Trigonal Y2Pd6B from first principles

The starting structure is a calculated one from the Alexandria database (agm002388702).

We optimised the atoms and lattice with plane-wave r2SCAN in our DFT code, keeping the symmetry. We then ran the hybrid HSE06 (our DFT code) and the hybrid HSE12s (our DFT code) on the result. For comparison we relaxed it with PBEsol (our DFT code).

Computing times, on virtual CPUs of a shared AMD EPYC server
Method | k-points | One run
r2SCAN (our DFT code) | 7×7×7 | 64 s on 1 CPU
r2SCAN (VASP) | 7×7×7 | not given
PBEsol (our DFT code) | 7×7×7 | 44 s on 1 CPU
r2SCAN (our DFT code, second run) | 7×7×7 | 34 s on 1 CPU
HSE06 (our DFT code) | 7×7×7 | 2.5 min on 8 CPUs
HSE12s (our DFT code) | 7×7×7 | 1.7 min on 8 CPUs
One run is the wall time to compute the 9-atom cell from scratch, at fixed geometry with those k-points, plus any analysis of its bands, orbitals and charges, which differs between methods.

HSE06 tends to make a metal's bands too wide and its moments too large, so a GGA is often nearer to measurement. HSE12s tends to make a metal's bands too wide and its moments too large, so a GGA is often nearer to measurement. HSE12s is a refit of the screened hybrid HSE06, with more exact exchange of half the range. The density of states is a broadened average over interpolated bands, and can be 20% or more from the value at the Fermi level itself.

The crystal is trigonal (R-3m). Its primitive cell in POSCAR format:
Y2Pd6B
1.0
3.004 1.7344 4.6586
-3.004 1.7344 4.6586
0 -3.4687 4.6586
B Y Pd
1 2 6
Direct
0 0 0
0.247 0.247 0.247
0.753 0.753 0.753
0.7437 0.2619 0.7437
0.2563 0.7381 0.2563
0.7437 0.7437 0.2619
0.2563 0.2563 0.7381
0.2619 0.7437 0.7437
0.7381 0.2563 0.2563

Formation energy (eV/atom): r2SCAN gives −0.862, PBEsol gives −0.849
Volume per atom (Å³): r2SCAN gives 16.18, PBEsol gives 15.78
Bulk modulus (GPa): PBEsol gives 156
Density of states at E_F (states/eV per atom): r2SCAN gives 0.39, HSE06 gives 0.28, PBEsol gives 0.44, HSE12s gives 0.29
Highest phonon at Γ (cm⁻¹): PBEsol gives 541

It has no band gap in r2SCAN. It has none in HSE06 or HSE12s either.

At 0 K, PBEsol finds no imaginary vibration at the zone centre. The machine-learned potential PET-MAD-S 1.6 relaxes the crystal into a higher symmetry, or very nearly so.